Relaxed structures: Fe3Ni

One point defect at a time was put into Fe3Ni: Fe-on-Ni antisite; O interstitial. The perfect cell has 32 atoms. Its lattice was held, and the atoms relaxed.

A neutral O interstitial in Fe3Ni (Pm-3m), 32-atom cell, spin-polarized, relaxed in PBEsol (VASP):
{"group": "P4mm", "cell": {"a": 6.97, "c": 6.97}, "sites": [["Fe", "4d", 0.2551, 0.2551, 0.9975], ["Fe", "4d", 0.2551, 0.2551, 0.5024], ["Fe", "4e", 0, 0.256, 0.75], ["Fe", "4e", 0, 0.2673, 0.25], ["Fe", "4f", 0.2529, 0.5, 0.75], ["Fe", "4f", 0.2545, 0.5, 0.25], ["Ni", "1a", 0, 0, 0.5204], ["Ni", "1a", 0, 0, 0.9797], ["Ni", "1b", 0.5, 0.5, 0.5012], ["Ni", "1b", 0.5, 0.5, 0.9987], ["Ni", "2c", 0, 0.5, 0.5023], ["Ni", "2c", 0, 0.5, 0.9977], ["O", "1a", 0, 0, 0.2501]]}
